Crystal record: ScTiGa2 (Pmm2)

This crystal was derived from ScNbGa2 (Pmm2; itself made from HfZr by substitution) by replacing Nb by Ti.

PBEsol: plane-wave DFT (VASP), gave the structure
PET-OMAD-S: machine-learned potential, relaxed for itself
r2SCAN: meta-GGA DFT (VASP), at the PBEsol geometry

Computing times, on virtual CPUs of a shared server
Method | k-points | One run
PBEsol (VASP) | 13×8×7 | 2.4 min on 2 CPUs
r2SCAN (VASP) | 13×8×7 | 6.2 min on 2 CPUs
PET-OMAD-S | n/a | under 1 s on 1 CPU
One run is the wall time to compute the 4-atom cell from scratch, at fixed geometry with those k-points, plus any analysis of its bands, orbitals and charges, which differs between methods.

A machine-learned potential finds that this structure, once disturbed, distorts and gains at least 111 meV per atom. The density of states is a broadened average over interpolated bands, and can be 20% or more from the value at the Fermi level itself. The Fermi velocity is from interpolated bands, which at times puts it 10 to 20% too low.

data_ScTiGa2
_symmetry_space_group_name_H-M 'Pmm2'
_symmetry_Int_Tables_number 25
_cell_length_a 2.928
_cell_length_b 4.395
_cell_length_c 5.516
_cell_angle_alpha 90
_cell_angle_beta 90
_cell_angle_gamma 90
loop_
_atom_site_label
_atom_site_fract_x
_atom_site_fract_y
_atom_site_fract_z
Sc1 0 0.5 0.6746
Ga1 0 0 0.0219
Ga2 0.5 0 0.4601
Ti1 0.5 0.5 0.1766

At 0 K, PET-OMAD-S finds it unstable, with imaginary vibration at the zone centre (down to 43i cm⁻¹).

Property | PBEsol | PET-OMAD-S | r2SCAN
Formation energy (eV/atom) | −0.319 | −0.318 | n/a
Volume per atom (Å³) | 17.74 | 17.89 | n/a
Density of states at E_F (states/eV per atom) | 1.11 | n/a | 1.00
Mean Fermi velocity (10⁵ m/s) | 2.4 | n/a | 2.5

It has no band gap in PBEsol, and the states at the Fermi level are mainly Ti d and Sc d.